Relaxed structures: BeCd3S4

In BeCd3S4, every Cd atom was replaced by Mg or Pb. Each began in the structure of BeCd3S4, and the atoms and the lattice relaxed within its symmetry.

BeCd3S4 (I-42m), relaxed in r2SCAN (VASP):
{"group": "I-42m", "cell": {"a": 5.638, "c": 11.129}, "sites": [["Be", "2b", 0, 0, 0.5], ["Cd", "2a", 0, 0, 0], ["Cd", "4d", 0, 0.5, 0.25], ["S", "8i", 0.2183, 0.2183, 0.6112]]}

BeCd3S4 (I-42m), relaxed in PBEsol (GPAW):
{"group": "I-42m", "cell": {"a": 5.578, "c": 11.041}, "sites": [["Be", "2b", 0, 0, 0.5], ["Cd", "2a", 0, 0, 0], ["Cd", "4d", 0, 0.5, 0.25], ["S", "8i", 0.2193, 0.2193, 0.6116]]}

BeCd3S4 (I-42m), relaxed in AM05 (VASP):
{"group": "I-42m", "cell": {"a": 5.605, "c": 11.095}, "sites": [["Be", "2b", 0, 0, 0.5], ["Cd", "2a", 0, 0, 0], ["Cd", "4d", 0, 0.5, 0.25], ["S", "8i", 0.2187, 0.2187, 0.6114]]}

BeMg3S4 (I-42m), relaxed in r2SCAN (VASP):
{"group": "I-42m", "cell": {"a": 5.477, "c": 10.83}, "sites": [["Be", "2b", 0, 0, 0.5], ["Mg", "2a", 0, 0, 0], ["Mg", "4d", 0, 0.5, 0.25], ["S", "8i", 0.2261, 0.2261, 0.6152]]}

BeMg3S4 (I-42m), relaxed in PBEsol (GPAW):
{"group": "I-42m", "cell": {"a": 5.47, "c": 10.803}, "sites": [["Be", "2b", 0, 0, 0.5], ["Mg", "2a", 0, 0, 0], ["Mg", "4d", 0, 0.5, 0.25], ["S", "8i", 0.2249, 0.2249, 0.6146]]}

BePb3S4 (I-42m), unstable to distortion according to a learned potential, relaxed in PBEsol (GPAW):
{"group": "I-42m", "cell": {"a": 6.14, "c": 11.893}, "sites": [["Be", "2b", 0, 0, 0.5], ["Pb", "2a", 0, 0, 0], ["Pb", "4d", 0, 0.5, 0.25], ["S", "8i", 0.2018, 0.2018, 0.6029]]}

BePb3S4 (I-42m), unstable to distortion according to a learned potential, relaxed in AM05 (VASP):
{"group": "I-42m", "cell": {"a": 6.155, "c": 11.993}, "sites": [["Be", "2b", 0, 0, 0.5], ["Pb", "2a", 0, 0, 0], ["Pb", "4d", 0, 0.5, 0.25], ["S", "8i", 0.2014, 0.2014, 0.6029]]}

BeMg3S4 (I-42m), held on the lattice of BeCd3S4, relaxed in r2SCAN (VASP):
{"group": "I-42m", "cell": {"a": 5.638, "c": 11.131}, "sites": [["Be", "2b", 0, 0, 0.5], ["Mg", "2a", 0, 0, 0], ["Mg", "4d", 0, 0.5, 0.25], ["S", "8i", 0.2262, 0.2262, 0.6154]]}

BeMg3S4 (I-42m), held on the lattice of BeCd3S4, relaxed in PBEsol (GPAW):
{"group": "I-42m", "cell": {"a": 5.578, "c": 11.041}, "sites": [["Be", "2b", 0, 0, 0.5], ["Mg", "2a", 0, 0, 0], ["Mg", "4d", 0, 0.5, 0.25], ["S", "8i", 0.2249, 0.2249, 0.6147]]}

BeMg3S4 (I-42m), held on the lattice of BeCd3S4, relaxed in HSE06 (VASP):
{"group": "I-42m", "cell": {"a": 5.635, "c": 11.136}, "sites": [["Be", "2b", 0, 0, 0.5], ["Mg", "2a", 0, 0, 0], ["Mg", "4d", 0, 0.5, 0.25], ["S", "8i", 0.2255, 0.2255, 0.615]]}
